Computed properties of LiAgTa2Se6 (R3)

This crystal was modelled from LiTaO3 (R3c) by replacing 50% of the Li by Ag in an ordered pattern, then replacing O by Se.

Our DFT code relaxed the cell in r2SCAN, with our DFT code's soft PAW datasets, plane waves to 500 eV, Gaussian smearing of 0.02 eV. That geometry also served for the hybrid HSE06 (VASP). A copy was also relaxed with PBEsol (our DFT code).

Computing times, on virtual CPUs of a shared AMD EPYC server
Method | k-points | One run
r2SCAN (our DFT code) | 5×5×5 | 1.7 min on 1 CPU
PBEsol (our DFT code) | 5×5×5 | 54 s on 1 CPU
mTASK (VASP) | 5×5×5 | not given
mBJ (VASP) | 5×5×5 | not given
HISS (our DFT code) | 3×3×3 | 65 s on 2 CPUs
HSE06 (VASP) | 3×3×3 | not given
One run is the wall time to compute the 10-atom cell from scratch, at fixed geometry with those k-points, plus any analysis of its bands, orbitals and charges, which differs between methods.

An atom moved by 0.8 Å as the cell relaxed, so its bonds may not be those that it was built with.

The crystal is trigonal (R3). Its primitive cell in extended XYZ format, in Å:
10
Lattice="3.3329 1.9243 5.913 -3.3329 1.9243 5.913 0 -3.8485 5.913" pbc="T T T"
Ag 0 0 17.548
Li 0 0 8.539
Se -1.256 -1.696 6.655
Se -0.841 1.936 6.655
Se 2.097 -0.24 6.655
Se -2.412 0.048 9.547
Se 1.165 -2.113 9.547
Se 1.248 2.065 9.547
Ta 0 0 14.35
Ta 0 0 5.431

Band gap (eV): r2SCAN gives 0.82, HSE06 gives 1.21, PBEsol gives 0.47
Formation energy (eV/atom): r2SCAN gives −0.709, PBEsol gives −0.570
Volume per atom (Å³): r2SCAN gives 22.75, PBEsol gives 21.82
Bulk modulus (GPa): PBEsol gives 61
Harmonic-mean electron mass (m_e): r2SCAN gives 0.511, PBEsol gives 0.393

In r2SCAN the gap is indirect; the valence edge is mainly Se p; the conduction edge is mainly Ta d.

At 0 K, r2SCAN finds no imaginary vibration at the zone centre, though the machine-learned potential MACE-MPA-0 finds it unstable against strain.